Relaxed structures: MgSc4Ag2Zn

In MgSc4Ag2Zn, every Sc atom was replaced by Ti, La or Er. Each began in the structure of MgSc4Ag2Zn, and the atoms and the lattice relaxed within its symmetry.

MgSc4Ag2Zn (R-3m), relaxed in PBEsol (our DFT code):
{"group": "R-3m", "cell": {"a": 4.811, "c": 23.58}, "sites": [["Ag", "6c", 0, 0, 0.2565], ["Mg", "3a", 0, 0, 0], ["Sc", "6c", 0, 0, 0.1309], ["Sc", "6c", 0, 0, 0.3816], ["Zn", "3b", 0, 0, 0.5]]}

MgSc4Ag2Zn (R-3m), relaxed in optB86b-vdW (VASP):
{"group": "R-3m", "cell": {"a": 4.834, "c": 23.697}, "sites": [["Ag", "6c", 0, 0, 0.2568], ["Mg", "3a", 0, 0, 0], ["Sc", "6c", 0, 0, 0.1308], ["Sc", "6c", 0, 0, 0.3816], ["Zn", "3b", 0, 0, 0.5]]}

MgSc4Ag2Zn (R-3m), relaxed in vdW-DF2 (VASP):
{"group": "R-3m", "cell": {"a": 4.955, "c": 24.294}, "sites": [["Ag", "6c", 0, 0, 0.2578], ["Mg", "3a", 0, 0, 0], ["Sc", "6c", 0, 0, 0.1303], ["Sc", "6c", 0, 0, 0.3814], ["Zn", "3b", 0, 0, 0.5]]}

MgSc4Ag2Zn (R-3m), relaxed in r2SCAN+D3(BJ) (our DFT code):
{"group": "R-3m", "cell": {"a": 4.821, "c": 23.64}, "sites": [["Ag", "6c", 0, 0, 0.2569], ["Mg", "3a", 0, 0, 0], ["Sc", "6c", 0, 0, 0.1311], ["Sc", "6c", 0, 0, 0.3818], ["Zn", "3b", 0, 0, 0.5]]}

MgSc4Ag2Zn (R-3m), relaxed in HSE06 (our DFT code):
{"group": "R-3m", "cell": {"a": 4.879, "c": 23.916}, "sites": [["Ag", "6c", 0, 0, 0.2555], ["Mg", "3a", 0, 0, 0], ["Sc", "6c", 0, 0, 0.1301], ["Sc", "6c", 0, 0, 0.3808], ["Zn", "3b", 0, 0, 0.5]]}

MgTi4Ag2Zn (R-3m), spin-polarized, relaxed in PBEsol (our DFT code):
{"group": "R-3m", "cell": {"a": 4.564, "c": 22.34}, "sites": [["Ag", "6c", 0, 0, 0.2633], ["Mg", "3a", 0, 0, 0], ["Ti", "6c", 0, 0, 0.134], ["Ti", "6c", 0, 0, 0.3869], ["Zn", "3b", 0, 0, 0.5]]}

MgTi4Ag2Zn (R-3m), spin-polarized, relaxed in vdW-DF2 (VASP):
{"group": "R-3m", "cell": {"a": 4.714, "c": 23.12}, "sites": [["Ag", "6c", 0, 0, 0.2644], ["Mg", "3a", 0, 0, 0], ["Ti", "6c", 0, 0, 0.1335], ["Ti", "6c", 0, 0, 0.3874], ["Zn", "3b", 0, 0, 0.5]]}

MgTi4Ag2Zn (R-3m), spin-polarized, relaxed in r2SCAN+D3(BJ) (our DFT code):
{"group": "R-3m", "cell": {"a": 4.577, "c": 22.358}, "sites": [["Ag", "6c", 0, 0, 0.2637], ["Mg", "3a", 0, 0, 0], ["Ti", "6c", 0, 0, 0.1341], ["Ti", "6c", 0, 0, 0.3869], ["Zn", "3b", 0, 0, 0.5]]}

MgTi4Ag2Zn (R-3m), spin-polarized, relaxed in HSE06 (our DFT code) (doubtful):
{"group": "R-3m", "cell": {"a": 4.623, "c": 22.674}, "sites": [["Ag", "6c", 0, 0, 0.2592], ["Mg", "3a", 0, 0, 0], ["Ti", "6c", 0, 0, 0.1316], ["Ti", "6c", 0, 0, 0.3839], ["Zn", "3b", 0, 0, 0.5]]}

MgLa4Ag2Zn (R-3m), relaxed in PBEsol (our DFT code):
{"group": "R-3m", "cell": {"a": 5.347, "c": 26.048}, "sites": [["Ag", "6c", 0, 0, 0.2606], ["La", "6c", 0, 0, 0.1337], ["La", "6c", 0, 0, 0.3825], ["Mg", "3a", 0, 0, 0], ["Zn", "3b", 0, 0, 0.5]]}

MgLa4Ag2Zn (R-3m), relaxed in optB86b-vdW (VASP):
{"group": "R-3m", "cell": {"a": 5.387, "c": 26.279}, "sites": [["Ag", "6c", 0, 0, 0.2595], ["La", "6c", 0, 0, 0.1324], ["La", "6c", 0, 0, 0.3818], ["Mg", "3a", 0, 0, 0], ["Zn", "3b", 0, 0, 0.5]]}

MgLa4Ag2Zn (R-3m), relaxed in vdW-DF2 (VASP):
{"group": "R-3m", "cell": {"a": 5.589, "c": 27.348}, "sites": [["Ag", "6c", 0, 0, 0.2579], ["La", "6c", 0, 0, 0.1297], ["La", "6c", 0, 0, 0.3802], ["Mg", "3a", 0, 0, 0], ["Zn", "3b", 0, 0, 0.5]]}

MgLa4Ag2Zn (R-3m), relaxed in r2SCAN+D3(BJ) (our DFT code):
{"group": "R-3m", "cell": {"a": 5.396, "c": 26.31}, "sites": [["Ag", "6c", 0, 0, 0.2612], ["La", "6c", 0, 0, 0.1337], ["La", "6c", 0, 0, 0.3826], ["Mg", "3a", 0, 0, 0], ["Zn", "3b", 0, 0, 0.5]]}

MgLa4Ag2Zn (R-3m), relaxed in HSE06 (our DFT code):
{"group": "R-3m", "cell": {"a": 5.471, "c": 26.723}, "sites": [["Ag", "6c", 0, 0, 0.2586], ["La", "6c", 0, 0, 0.1308], ["La", "6c", 0, 0, 0.3808], ["Mg", "3a", 0, 0, 0], ["Zn", "3b", 0, 0, 0.5]]}

MgLa4Ag2Zn (R-3m), held on the lattice of MgSc4Ag2Zn, relaxed in r2SCAN (our DFT code):
{"group": "R-3m", "cell": {"a": 4.857, "c": 23.819}, "sites": [["Ag", "6c", 0, 0, 0.2596], ["La", "6c", 0, 0, 0.1337], ["La", "6c", 0, 0, 0.3819], ["Mg", "3a", 0, 0, 0], ["Zn", "3b", 0, 0, 0.5]]}

MgLa4Ag2Zn (R-3m), held on the lattice of MgSc4Ag2Zn, relaxed in PBEsol (our DFT code):
{"group": "R-3m", "cell": {"a": 4.811, "c": 23.58}, "sites": [["Ag", "6c", 0, 0, 0.2585], ["La", "6c", 0, 0, 0.133], ["La", "6c", 0, 0, 0.3814], ["Mg", "3a", 0, 0, 0], ["Zn", "3b", 0, 0, 0.5]]}

MgLa4Ag2Zn (R-3m), held on the lattice of MgSc4Ag2Zn, relaxed in vdW-DF2 (VASP):
{"group": "R-3m", "cell": {"a": 4.955, "c": 24.295}, "sites": [["Ag", "6c", 0, 0, 0.2566], ["La", "6c", 0, 0, 0.1303], ["La", "6c", 0, 0, 0.3798], ["Mg", "3a", 0, 0, 0], ["Zn", "3b", 0, 0, 0.5]]}

MgLa4Ag2Zn (R-3m), held on the lattice of MgSc4Ag2Zn, relaxed in r2SCAN+D3(BJ) (our DFT code):
{"group": "R-3m", "cell": {"a": 4.821, "c": 23.64}, "sites": [["Ag", "6c", 0, 0, 0.2593], ["La", "6c", 0, 0, 0.1335], ["La", "6c", 0, 0, 0.3817], ["Mg", "3a", 0, 0, 0], ["Zn", "3b", 0, 0, 0.5]]}

MgLa4Ag2Zn (R-3m), held on the lattice of MgSc4Ag2Zn, relaxed in HSE06 (our DFT code):
{"group": "R-3m", "cell": {"a": 4.879, "c": 23.916}, "sites": [["Ag", "6c", 0, 0, 0.2584], ["La", "6c", 0, 0, 0.1331], ["La", "6c", 0, 0, 0.381], ["Mg", "3a", 0, 0, 0], ["Zn", "3b", 0, 0, 0.5]]}
